Relaxed structures: K2PuCl6

In K2PuCl6, one Cl atom in 24 (2-fold site) was replaced by F or S. All runs used one cell of 36 atoms, in which the atoms and the lattice relaxed.

K2PuCl6 (C2/m), spin-polarized, relaxed in PBEsol:
{"group": "C2/m", "cell": {"a": 12.617, "b": 7.158, "c": 7.364, "beta": 125.69}, "sites": [["Cl", "4i", 0.2417, 0, 0.15], ["Cl", "8j", 0.0492, 0.2503, 0.2895], ["K", "4i", 0.2442, 0, 0.7286], ["Pu", "2a", 0, 0, 0]]}

F substituting for Cl (2-fold site) in K2PuCl6 (C2/m), 1 in 24, spin-polarized, relaxed in PBEsol:
36
Lattice="-4.1403 7.2002 6.067 4.1403 7.2002 -6.067 -8.3133 -7.2002 -5.9698" pbc="T T T"
Cl -4.387 1.81 -10.339
K -4.159 0 -7.737
Cl -1.484 1.852 -7.69
Cl -4.527 3.619 -6.886
Pu -2.142 3.628 -5.953
F -6.089 7.2 -5.74
Cl -5.886 0 -5.12
Cl 0.265 3.663 -5.072
K -0.163 7.2 -4.383
Cl -8.898 -1.794 -4.255
Cl -8.898 1.794 -4.255
Cl -8.527 5.39 -4.272
K -6.1 -3.354 -4.215
Cl -2.776 1.829 -4.223
K -6.1 3.354 -4.215
Cl -2.81 5.376 -4.192
Cl -2.81 9.024 -4.192
Cl 0.564 1.789 -1.926
Cl 0.605 5.421 -1.775
Cl 0.605 8.98 -1.775
Cl -5.666 -1.724 -1.561
K -8.439 0 -1.562
Cl -5.666 1.724 -1.561
K -2.042 3.568 -1.56
Cl -5.624 5.349 -1.623
K -2.042 10.832 -1.56
Cl -2.409 7.2 -0.892
Cl -8.668 3.581 -0.819
Cl -2.328 0 -0.711
Pu -12.267 0 -0.009
Pu 0.004 7.2 -0.024
Pu -6.282 3.572 0.114
Cl -3.875 3.537 0.995
K -4.264 7.2 1.611
Cl -6.917 5.371 1.844
Cl -3.577 5.411 4.141

F substituting for Cl (2-fold site) in K2PuCl6 (C2/m), 1 in 24, spin-polarized, relaxed in r2SCAN:
36
Lattice="-4.064 7.2002 6.2357 4.064 7.2002 -6.2357 -8.3343 -7.2002 -6.2547" pbc="T T T"
Cl -4.461 1.791 -10.697
K -4.243 0 -8.068
Cl -1.543 1.869 -7.996
Cl -4.591 3.594 -7.154
Pu -2.183 3.626 -6.19
F -6.106 7.2 -5.993
Cl -5.894 0 -5.353
Cl 0.243 3.68 -5.263
Cl -8.895 -1.778 -4.468
Cl -8.895 1.778 -4.468
Cl -8.525 5.41 -4.461
K -0.156 7.2 -4.472
K -6.079 -3.366 -4.374
Cl -2.771 1.837 -4.386
K -6.079 3.366 -4.374
Cl -2.84 5.365 -4.367
Cl -2.84 9.035 -4.367
Cl 0.539 1.781 -1.957
K -8.465 0 -1.755
Cl -5.607 5.331 -1.761
Cl 0.569 5.435 -1.847
Cl 0.569 8.966 -1.847
Cl -5.674 -1.743 -1.706
Cl -5.674 1.743 -1.706
K -2.114 3.573 -1.718
K -2.114 10.827 -1.718
Cl -8.655 3.606 -0.919
Cl -2.433 7.2 -0.933
Cl -2.361 0 -0.776
Pu -12.228 0 -0.099
Pu -6.247 3.574 0.046
Pu 0 7.2 -0.024
Cl -3.821 3.52 0.973
K -4.147 7.2 1.722
Cl -6.835 5.363 1.85
Cl -3.525 5.419 4.278

S substituting for Cl (2-fold site) in K2PuCl6 (C2/m), 1 in 24, spin-polarized, relaxed in PBEsol:
36
Lattice="-4.1874 7.1609 6.0586 4.1874 7.1609 -6.0586 -8.2904 -7.1609 -5.8756" pbc="T T T"
Pu -4.1 0 -11.9
Cl -4.798 1.773 -10.171
Cl -1.418 1.802 -7.707
K -4.094 0 -7.596
Cl -4.465 3.536 -6.815
Pu -2.045 3.594 -5.975
Pu -8.275 0 -5.88
Cl 0.375 3.668 -5.127
Cl -5.874 0 -5
S -6.087 7.161 -4.911
K 0.054 7.161 -4.36
K -6.286 -3.621 -4.276
K -6.286 3.621 -4.276
Cl -8.924 -1.789 -4.153
Cl -8.924 1.789 -4.153
Cl -2.578 1.798 -4.215
Cl -2.677 5.387 -4.246
Cl -2.677 8.935 -4.246
Cl -8.986 5.388 -4.113
Cl -5.691 -1.778 -1.674
Cl -5.691 1.778 -1.674
Cl 0.695 1.769 -1.708
Cl 0.635 5.369 -1.737
Cl 0.635 8.953 -1.737
K -2.021 3.615 -1.625
Cl -5.605 5.359 -1.649
K -2.021 10.706 -1.625
K -8.419 0 -1.495
Cl -2.344 0 -0.921
Cl -2.387 7.161 -0.904
Cl -8.652 3.625 -0.756
Pu -6.233 3.567 0.084
Cl -3.813 3.493 0.932
K -4.095 7.161 1.719
Cl -6.766 5.363 1.844
Cl -3.492 5.391 4.35
